Relaxed structures: Ba4SrCa3

In Ba4SrCa3, one Sr atom in 4 was replaced by Na or Zr. All runs used one cell of 32 atoms, in which the atoms and the lattice relaxed.

Ba4SrCa3 (P4/mmm), relaxed in r2SCAN (our DFT code):
{"group": "P4/mmm", "cell": {"a": 6.814, "c": 9.666}, "sites": [["Ba", "4i", 0, 0.5, 0.2564], ["Ca", "1b", 0, 0, 0.5], ["Ca", "1c", 0.5, 0.5, 0], ["Ca", "1d", 0.5, 0.5, 0.5], ["Sr", "1a", 0, 0, 0]]}

Ba4SrCa3 (P4/mmm), relaxed in PBEsol (our DFT code):
{"group": "P4/mmm", "cell": {"a": 6.561, "c": 9.444}, "sites": [["Ba", "4i", 0, 0.5, 0.2556], ["Ca", "1b", 0, 0, 0.5], ["Ca", "1c", 0.5, 0.5, 0], ["Ca", "1d", 0.5, 0.5, 0.5], ["Sr", "1a", 0, 0, 0]]}

Ba4SrCa3 (P4/mmm), relaxed in r2SCAN+SOC (our DFT code):
{"group": "P4/mmm", "cell": {"a": 6.816, "c": 9.656}, "sites": [["Ba", "4i", 0, 0.5, 0.2564], ["Ca", "1b", 0, 0, 0.5], ["Ca", "1c", 0.5, 0.5, 0], ["Ca", "1d", 0.5, 0.5, 0.5], ["Sr", "1a", 0, 0, 0]]}

Ba4SrCa3 (P4/mmm), relaxed in HSE06 (our DFT code):
{"group": "P4/mmm", "cell": {"a": 6.855, "c": 9.778}, "sites": [["Ba", "4i", 0, 0.5, 0.2574], ["Ca", "1b", 0, 0, 0.5], ["Ca", "1c", 0.5, 0.5, 0], ["Ca", "1d", 0.5, 0.5, 0.5], ["Sr", "1a", 0, 0, 0]]}

Ba4SrCa3 (P4/mmm), relaxed in optB88-vdW (CP2K):
{"group": "P4/mmm", "cell": {"a": 6.707, "c": 9.587}, "sites": [["Ba", "4i", 0, 0.5, 0.2572], ["Ca", "1b", 0, 0, 0.5], ["Ca", "1c", 0.5, 0.5, 0], ["Ca", "1d", 0.5, 0.5, 0.5], ["Sr", "1a", 0, 0, 0]]}

Na substituting for Sr in Ba4SrCa3 (P4/mmm), 1 in 4, relaxed in r2SCAN (our DFT code):
{"group": "I4/mmm", "cell": {"a": 13.637, "c": 19.184}, "sites": [["Ba", "16n", 0, 0.2431, 0.1247], ["Ba", "16n", 0, 0.2521, 0.3708], ["Ca", "4d", 0, 0.5, 0.25], ["Ca", "4e", 0, 0, 0.2569], ["Ca", "8f", 0.25, 0.25, 0.25], ["Ca", "8h", 0.243, 0.243, 0.5], ["Na", "2a", 0, 0, 0], ["Sr", "2b", 0, 0, 0.5], ["Sr", "4c", 0, 0.5, 0]]}

Na substituting for Sr in Ba4SrCa3 (P4/mmm), 1 in 4, relaxed in PBEsol (our DFT code):
{"group": "I4/mmm", "cell": {"a": 13.174, "c": 18.658}, "sites": [["Ba", "16n", 0, 0.2447, 0.1252], ["Ba", "16n", 0, 0.2515, 0.3715], ["Ca", "4d", 0, 0.5, 0.25], ["Ca", "4e", 0, 0, 0.2553], ["Ca", "8f", 0.25, 0.25, 0.25], ["Ca", "8h", 0.2445, 0.2445, 0.5], ["Na", "2a", 0, 0, 0], ["Sr", "2b", 0, 0, 0.5], ["Sr", "4c", 0, 0.5, 0]]}

Na substituting for Sr in Ba4SrCa3 (P4/mmm), 1 in 4, relaxed in r2SCAN+SOC (our DFT code):
{"group": "I4/mmm", "cell": {"a": 13.636, "c": 19.182}, "sites": [["Ba", "16n", 0, 0.2432, 0.1249], ["Ba", "16n", 0, 0.2522, 0.3707], ["Ca", "4d", 0, 0.5, 0.25], ["Ca", "4e", 0, 0, 0.2569], ["Ca", "8f", 0.25, 0.25, 0.25], ["Ca", "8h", 0.2431, 0.2431, 0.5], ["Na", "2a", 0, 0, 0], ["Sr", "2b", 0, 0, 0.5], ["Sr", "4c", 0, 0.5, 0]]}

Na substituting for Sr in Ba4SrCa3 (P4/mmm), 1 in 4, relaxed in HSE06 (our DFT code):
{"group": "I4/mmm", "cell": {"a": 13.84, "c": 19.069}, "sites": [["Ba", "16n", 0, 0.2435, 0.1254], ["Ba", "16n", 0, 0.2515, 0.3706], ["Ca", "4d", 0, 0.5, 0.25], ["Ca", "4e", 0, 0, 0.2562], ["Ca", "8f", 0.25, 0.25, 0.25], ["Ca", "8h", 0.2439, 0.2439, 0.5], ["Na", "2a", 0, 0, 0], ["Sr", "2b", 0, 0, 0.5], ["Sr", "4c", 0, 0.5, 0]]}

Na substituting for Sr in Ba4SrCa3 (P4/mmm), 1 in 4, relaxed in optB88-vdW (CP2K):
{"group": "I4/mmm", "cell": {"a": 13.432, "c": 18.996}, "sites": [["Ba", "16n", 0, 0.2441, 0.1253], ["Ba", "16n", 0, 0.2512, 0.3708], ["Ca", "4d", 0, 0.5, 0.25], ["Ca", "4e", 0, 0, 0.2551], ["Ca", "8f", 0.25, 0.25, 0.25], ["Ca", "8h", 0.2444, 0.2444, 0.5], ["Na", "2a", 0, 0, 0], ["Sr", "2b", 0, 0, 0.5], ["Sr", "4c", 0, 0.5, 0]]}

Zr substituting for Sr in Ba4SrCa3 (P4/mmm), 1 in 4, relaxed in r2SCAN (our DFT code):
{"group": "I4/mmm", "cell": {"a": 13.53, "c": 18.832}, "sites": [["Ba", "16n", 0, 0.2326, 0.1188], ["Ba", "16n", 0, 0.2501, 0.3714], ["Ca", "4d", 0, 0.5, 0.25], ["Ca", "4e", 0, 0, 0.2505], ["Ca", "8f", 0.25, 0.25, 0.25], ["Ca", "8h", 0.2482, 0.2482, 0.5], ["Sr", "2b", 0, 0, 0.5], ["Sr", "4c", 0, 0.5, 0], ["Zr", "2a", 0, 0, 0]]}

Zr substituting for Sr in Ba4SrCa3 (P4/mmm), 1 in 4, relaxed in PBEsol (our DFT code):
{"group": "I4/mmm", "cell": {"a": 13.075, "c": 18.305}, "sites": [["Ba", "16n", 0, 0.2335, 0.1189], ["Ba", "16n", 0, 0.2495, 0.3721], ["Ca", "4d", 0, 0.5, 0.25], ["Ca", "4e", 0, 0, 0.2504], ["Ca", "8f", 0.25, 0.25, 0.25], ["Ca", "8h", 0.2486, 0.2486, 0.5], ["Sr", "2b", 0, 0, 0.5], ["Sr", "4c", 0, 0.5, 0], ["Zr", "2a", 0, 0, 0]]}

Zr substituting for Sr in Ba4SrCa3 (P4/mmm), 1 in 4, relaxed in r2SCAN+SOC (our DFT code):
{"group": "I4/mmm", "cell": {"a": 13.529, "c": 18.833}, "sites": [["Ba", "16n", 0, 0.2325, 0.1189], ["Ba", "16n", 0, 0.2501, 0.3714], ["Ca", "4d", 0, 0.5, 0.25], ["Ca", "4e", 0, 0, 0.2506], ["Ca", "8f", 0.25, 0.25, 0.25], ["Ca", "8h", 0.2483, 0.2483, 0.5], ["Sr", "2b", 0, 0, 0.5], ["Sr", "4c", 0, 0.5, 0], ["Zr", "2a", 0, 0, 0]]}

Zr substituting for Sr in Ba4SrCa3 (P4/mmm), 1 in 4, relaxed in HSE06 (our DFT code):
{"group": "I4/mmm", "cell": {"a": 13.687, "c": 18.828}, "sites": [["Ba", "16n", 0, 0.2319, 0.1187], ["Ba", "16n", 0, 0.2494, 0.3715], ["Ca", "4d", 0, 0.5, 0.25], ["Ca", "4e", 0, 0, 0.2489], ["Ca", "8f", 0.25, 0.25, 0.25], ["Ca", "8h", 0.2491, 0.2491, 0.5], ["Sr", "2b", 0, 0, 0.5], ["Sr", "4c", 0, 0.5, 0], ["Zr", "2a", 0, 0, 0]]}

Zr substituting for Sr in Ba4SrCa3 (P4/mmm), 1 in 4, relaxed in optB88-vdW (CP2K):
{"group": "I4/mmm", "cell": {"a": 13.353, "c": 18.59}, "sites": [["Ba", "16n", 0, 0.2331, 0.1192], ["Ba", "16n", 0, 0.2496, 0.3712], ["Ca", "4d", 0, 0.5, 0.25], ["Ca", "4e", 0, 0, 0.2504], ["Ca", "8f", 0.25, 0.25, 0.25], ["Ca", "8h", 0.2483, 0.2483, 0.5], ["Sr", "2b", 0, 0, 0.5], ["Sr", "4c", 0, 0.5, 0], ["Zr", "2a", 0, 0, 0]]}
